Relaxed structures: Li2BaTiO4

One point defect at a time was put into Li2BaTiO4: Ti-on-Li antisite; O vacancy; Ti vacancy. The perfect cell has 32 atoms. Its lattice was held, and the atoms relaxed.

Li2BaTiO4 (I-42m), relaxed in PBEsol (our DFT code):
{"group": "I-42m", "cell": {"a": 5.412, "c": 7.111}, "sites": [["Ba", "2a", 0, 0, 0], ["Li", "4d", 0, 0.5, 0.25], ["O", "8i", 0.1907, 0.1907, 0.3463], ["Ti", "2b", 0, 0, 0.5]]}

A neutral Ti-on-Li antisite in Li2BaTiO4 (I-42m), 32-atom cell, spin-polarized, relaxed in PBEsol (our DFT code):
{"group": "I-4", "cell": {"a": 7.653, "c": 14.222}, "sites": [["Ba", "8g", 0.2425, 0.2543, 0.6185], ["Li", "2a", 0, 0, 0], ["Li", "2b", 0, 0, 0.5], ["Li", "2d", 0, 0.5, 0.75], ["Li", "4e", 0, 0, 0.2432], ["Li", "4f", 0, 0.5, 0.0087], ["O", "8g", 0.0561, 0.2519, 0.2802], ["O", "8g", 0.0593, 0.7555, 0.0444], ["O", "8g", 0.0597, 0.2508, 0.7998], ["O", "8g", 0.0724, 0.7679, 0.5534], ["Ti", "2c", 0, 0.5, 0.25], ["Ti", "8g", 0.2378, 0.7433, 0.1298]]}

A neutral Ti-on-Li antisite in Li2BaTiO4 (I-42m), 32-atom cell, spin-polarized, relaxed in r2SCAN (VASP):
{"group": "I-4", "cell": {"a": 7.688, "c": 14.376}, "sites": [["Ba", "8g", 0.2424, 0.2541, 0.6187], ["Li", "2a", 0, 0, 0], ["Li", "2b", 0, 0, 0.5], ["Li", "2d", 0, 0.5, 0.75], ["Li", "4e", 0, 0, 0.2434], ["Li", "4f", 0, 0.5, 0.0081], ["O", "8g", 0.0571, 0.2503, 0.281], ["O", "8g", 0.0597, 0.7551, 0.045], ["O", "8g", 0.0604, 0.2515, 0.8002], ["O", "8g", 0.072, 0.7674, 0.5532], ["Ti", "2c", 0, 0.5, 0.25], ["Ti", "8g", 0.2388, 0.7433, 0.1296]]}

A neutral O vacancy in Li2BaTiO4 (I-42m), 32-atom cell, relaxed in PBEsol (our DFT code):
31
Lattice="-5.4117 -5.4117 0 -5.4117 5.4117 0 -5.4117 0 -7.1111" pbc="T T T"
Ti -8.134 -2.723 -7.104
Ba -10.802 0.021 -7.103
O -9.185 -1.719 -5.996
O -12.543 1.639 -5.996
O -7.072 1.679 -6.024
O -9.145 3.752 -6.024
Li -10.92 -2.595 -5.359
Li -13.419 -0.096 -5.359
Li -8.086 0.017 -5.334
Li -10.806 2.737 -5.334
O -11.842 -1.019 -4.661
O -6.416 -1.004 -4.712
O -9.78 1.044 -4.664
Ba -8.103 -2.692 -3.551
Ti -10.809 0.015 -3.565
Ti -5.483 -0.071 -3.459
Ba -8.11 2.713 -3.544
O -6.428 -4.365 -2.474
O -9.777 -1.016 -2.474
O -4.39 -1.059 -2.424
O -6.47 1.022 -2.424
Li -5.413 -2.705 -1.758
Li -8.117 -0.002 -1.758
Li -2.726 0.022 -1.826
Li -5.39 2.686 -1.826
O -7.079 -1.668 -1.069
O -9.158 1.666 -1.095
O -3.734 1.677 -1.1
O -7.095 3.728 -1.079
Ba -10.835 -0.012 -0.035
Ti -2.706 2.706 0.001

A neutral O vacancy in Li2BaTiO4 (I-42m), 32-atom cell, relaxed in r2SCAN (VASP):
31
Lattice="-5.436 -5.436 0 -5.436 5.436 0 -5.436 0 -7.1881" pbc="T T T"
Ti -8.174 -2.738 -7.184
Ba -10.849 0.023 -7.184
O -9.234 -1.74 -6.07
O -12.612 1.638 -6.07
O -7.105 1.696 -6.096
O -9.176 3.767 -6.096
Li -10.984 -2.595 -5.418
Li -13.467 -0.112 -5.418
Li -8.12 0.02 -5.38
Li -10.852 2.752 -5.38
O -6.447 -1.011 -4.759
O -11.892 -1.02 -4.706
O -9.825 1.047 -4.709
Ba -8.152 -2.716 -3.6
Ti -10.856 0.016 -3.602
Ba -8.145 2.727 -3.578
Ti -5.505 -0.069 -3.495
O -6.456 -4.388 -2.507
O -9.823 -1.02 -2.507
O -4.403 -1.059 -2.449
O -6.495 1.033 -2.449
Li -5.435 -2.715 -1.785
Li -8.151 0.001 -1.785
Li -2.74 0.02 -1.831
Li -5.416 2.696 -1.831
O -7.112 -1.676 -1.085
O -9.195 1.676 -1.112
O -3.747 1.689 -1.109
O -7.127 3.745 -1.08
Ti -8.151 -2.715 -0.006
Ba -10.881 -0.009 -0.029

A neutral Ti vacancy in Li2BaTiO4 (I-42m), 32-atom cell, spin-polarized, relaxed in PBEsol (our DFT code):
{"group": "I-4", "cell": {"a": 7.653, "c": 14.222}, "sites": [["Ba", "4e", 0, 0, 0.2507], ["Ba", "4f", 0, 0.5, 0.0002], ["Li", "8g", 0.2349, 0.2434, 0.124], ["Li", "8g", 0.2426, 0.7503, 0.1219], ["O", "8g", 0.003, 0.8104, 0.0769], ["O", "8g", 0.0043, 0.7327, 0.3596], ["O", "8g", 0.0157, 0.3099, 0.8269], ["O", "8g", 0.0396, 0.188, 0.5764], ["Ti", "2a", 0, 0, 0], ["Ti", "2b", 0, 0, 0.5], ["Ti", "2d", 0, 0.5, 0.75]]}
